Relaxed structures: Sc3InAl2N6

In Sc3InAl2N6, one Sc atom in 6 (site 2 of 3) was replaced by Ti or Zr. All runs used one cell of 24 atoms, in which the atoms and the lattice relaxed.

Sc3InAl2N6 (Pm), relaxed in r2SCAN:
{"group": "Pm", "cell": {"a": 5.358, "b": 3.106, "c": 7.624, "beta": 90.4}, "sites": [["Al", "1a", 0.0001, 0, 0.9918], ["Al", "1b", 0.1628, 0.5, 0.6757], ["In", "1a", 0.3337, 0, 0.3337], ["N", "1a", 0.0038, 0, 0.5137], ["N", "1a", 0.3125, 0, 0.829], ["N", "1a", 0.6829, 0, 0.1578], ["N", "1b", 0.1511, 0.5, 0.1473], ["N", "1b", 0.4939, 0.5, 0.5137], ["N", "1b", 0.853, 0.5, 0.8383], ["Sc", "1a", 0.6692, 0, 0.6707], ["Sc", "1b", 0.4953, 0.5, 0.9964], ["Sc", "1b", 0.8415, 0.5, 0.332]]}

Sc3InAl2N6 (Pm), relaxed in PBEsol:
{"group": "Pm", "cell": {"a": 5.333, "b": 3.097, "c": 7.602, "beta": 90.49}, "sites": [["Al", "1a", 0.1636, 0, 0.6751], ["Al", "1b", 0.9993, 0.5, 0.9923], ["In", "1b", 0.3341, 0.5, 0.3331], ["N", "1a", 0.1502, 0, 0.1466], ["N", "1a", 0.4949, 0, 0.5141], ["N", "1a", 0.8515, 0, 0.8379], ["N", "1b", 0.0029, 0.5, 0.5135], ["N", "1b", 0.3143, 0.5, 0.8292], ["N", "1b", 0.6834, 0.5, 0.1578], ["Sc", "1a", 0.4952, 0, 0.9964], ["Sc", "1a", 0.8412, 0, 0.3327], ["Sc", "1b", 0.6693, 0.5, 0.6712]]}

Sc3InAl2N6 (Pm), relaxed in r2SCAN+D3(BJ)-ATM:
{"group": "Pm", "cell": {"a": 5.344, "b": 3.098, "c": 7.606, "beta": 90.39}, "sites": [["Al", "1a", 0, 0, 0.9919], ["Al", "1b", 0.1629, 0.5, 0.6755], ["In", "1a", 0.3337, 0, 0.3334], ["N", "1a", 0.004, 0, 0.5138], ["N", "1a", 0.3126, 0, 0.8289], ["N", "1a", 0.6831, 0, 0.1577], ["N", "1b", 0.151, 0.5, 0.1472], ["N", "1b", 0.4938, 0.5, 0.5136], ["N", "1b", 0.853, 0.5, 0.8383], ["Sc", "1a", 0.6692, 0, 0.6709], ["Sc", "1b", 0.4954, 0.5, 0.9963], ["Sc", "1b", 0.8413, 0.5, 0.3323]]}

Ti substituting for Sc (site 2 of 3) in Sc3InAl2N6 (Pm), 1 in 6, relaxed in r2SCAN:
24
Lattice="-5.3644 3.0798 0.0194 5.3644 3.0798 -0.0194 0.0275 -3.0798 -7.5787" pbc="T T T"
Sc 2.708 -1.54 -7.587
Sc 2.716 1.54 -7.571
Al 0.024 -0.011 -7.518
Al 0.024 3.091 -7.518
N 0.82 -1.54 -6.373
N 0.813 1.54 -6.359
N -1.642 0.017 -6.261
N 3.722 -0.017 -6.281
Al -0.809 1.54 -5.182
Al -0.852 -1.54 -5.098
Sc -3.568 0.01 -5.059
Sc 1.796 -0.01 -5.079
N -0.012 -0.028 -3.89
N 2.729 1.54 -3.895
N -0.012 3.108 -3.89
N -2.759 1.54 -3.776
In -1.763 -0.003 -2.524
Sc 0.859 1.54 -2.543
In -1.763 3.083 -2.524
Ti 0.906 4.62 -2.473
N -3.677 3.047 -1.209
N 1.688 3.112 -1.229
N -0.755 4.62 -1.154
N -0.807 1.54 -1.111

Ti substituting for Sc (site 2 of 3) in Sc3InAl2N6 (Pm), 1 in 6, relaxed in PBEsol:
24
Lattice="-5.3356 3.0725 0.0175 5.3356 3.0725 -0.0175 0.0248 -3.0725 -7.551" pbc="T T T"
Al 0.022 -0.008 -7.489
Sc 2.698 1.536 -7.542
Al 0.022 3.08 -7.489
N 0.82 -1.536 -6.346
N 3.689 -0.015 -6.261
N 0.808 1.536 -6.33
N -1.646 0.015 -6.243
Al -0.854 -1.536 -5.077
Sc 1.784 -0.008 -5.066
Al -0.835 1.536 -5.141
Sc -3.552 0.008 -5.048
N -0.002 -0.038 -3.865
N 2.71 1.536 -3.884
N -0.002 3.11 -3.865
N -2.718 1.536 -3.788
In -1.757 -0.004 -2.509
Sc 0.856 1.536 -2.538
In -1.757 3.076 -2.509
Ti 0.9 4.609 -2.474
N -3.661 3.036 -1.212
N 1.675 3.109 -1.229
N -0.798 1.536 -1.103
N -0.745 4.609 -1.146
Sc 2.666 1.536 -0.009

Ti substituting for Sc (site 2 of 3) in Sc3InAl2N6 (Pm), 1 in 6, relaxed in r2SCAN+D3(BJ)-ATM:
24
Lattice="-5.3476 3.0736 0.0162 5.3476 3.0736 -0.0162 0.0231 -3.0736 -7.5597" pbc="T T T"
Sc 2.695 -1.537 -7.566
Al 0.019 -0.01 -7.498
Sc 2.702 1.537 -7.55
Al 0.019 3.084 -7.498
N 0.813 -1.537 -6.356
N 3.706 -0.016 -6.264
N 0.804 1.537 -6.342
N -1.642 0.016 -6.247
Al -0.821 1.537 -5.161
Al -0.854 -1.537 -5.085
Sc -3.56 0.009 -5.051
Sc 1.787 -0.009 -5.068
N -0.013 -0.031 -3.877
N 2.719 1.537 -3.885
N -0.013 3.105 -3.877
N -2.738 1.537 -3.778
In -1.76 -0.003 -2.516
Sc 0.856 1.537 -2.537
In -1.76 3.076 -2.516
Ti 0.9 4.61 -2.471
N -3.666 3.041 -1.209
N 1.682 3.106 -1.225
N -0.752 4.61 -1.151
N -0.804 1.537 -1.108

Zr substituting for Sc (site 2 of 3) in Sc3InAl2N6 (Pm), 1 in 6, relaxed in r2SCAN:
24
Lattice="-5.3893 3.1057 0.0111 5.3893 3.1057 -0.0111 0.0157 -3.1057 -7.6402" pbc="T T T"
Sc -2.664 -1.553 -7.612
Sc -2.68 1.553 -7.614
Al -0.005 -0.016 -7.547
Al -0.005 3.122 -7.547
N 0.796 -1.553 -6.411
N 0.797 1.553 -6.409
N -1.659 0.003 -6.316
N 3.73 -0.003 -6.327
Al -0.88 -1.553 -5.171
Al -0.857 1.553 -5.18
Sc -3.585 -0.01 -5.137
Sc 1.804 0.01 -5.148
N -0.021 -0.001 -3.938
N -2.678 1.553 -3.896
N 2.749 1.553 -3.924
N -0.021 3.106 -3.938
In -1.783 0.001 -2.547
Sc 0.877 1.553 -2.539
In -1.783 3.105 -2.547
Zr 0.881 4.659 -2.535
N -3.671 3.104 -1.198
N 1.719 3.107 -1.209
N -0.814 1.553 -1.126
N -0.807 4.659 -1.127

Zr substituting for Sc (site 2 of 3) in Sc3InAl2N6 (Pm), 1 in 6, relaxed in PBEsol:
24
Lattice="-5.3611 3.0966 0.0134 5.3611 3.0966 -0.0134 0.0189 -3.0966 -7.615" pbc="T T T"
Sc -2.646 -1.548 -7.586
Sc -2.662 1.548 -7.586
Al 0.005 -0.014 -7.528
Al 0.005 3.11 -7.528
N 0.803 -1.548 -6.387
N 0.803 1.548 -6.386
N -1.658 0.003 -6.297
N 3.703 -0.003 -6.31
Al -0.858 1.548 -5.154
Al -0.878 -1.548 -5.15
Sc -3.565 -0.011 -5.122
Sc 1.796 0.011 -5.135
N -0.014 0 -3.923
N -2.664 1.548 -3.888
N 2.732 1.548 -3.915
N -0.014 3.097 -3.923
In -1.775 0 -2.531
Sc 0.876 1.548 -2.536
In -1.775 3.096 -2.531
Zr 0.88 4.645 -2.536
N -3.656 3.096 -1.191
N 1.705 3.097 -1.205
N -0.805 1.548 -1.12
N -0.797 4.645 -1.116

Zr substituting for Sc (site 2 of 3) in Sc3InAl2N6 (Pm), 1 in 6, relaxed in r2SCAN+D3(BJ)-ATM:
24
Lattice="-5.3746 3.0982 0.0102 5.3746 3.0982 -0.0102 0.0145 -3.0982 -7.6213" pbc="T T T"
Sc -2.674 1.549 -7.594
Sc 2.717 1.549 -7.603
Al -0.005 -0.016 -7.529
Al -0.005 3.114 -7.529
N 0.793 -1.549 -6.395
N 0.794 1.549 -6.394
N -1.656 0.003 -6.3
N 3.718 -0.003 -6.31
Al -0.879 -1.549 -5.157
Al -0.857 1.549 -5.165
Sc -3.576 -0.01 -5.126
Sc 1.798 0.01 -5.136
N -0.023 0 -3.929
N -2.669 1.549 -3.888
N 2.741 1.549 -3.914
N -0.023 3.099 -3.929
In -1.778 0.001 -2.538
Sc 0.876 1.549 -2.535
In -1.778 3.097 -2.538
Zr 0.879 4.647 -2.531
N -3.662 3.097 -1.194
N 1.713 3.099 -1.205
N -0.811 1.549 -1.123
N -0.804 4.647 -1.123
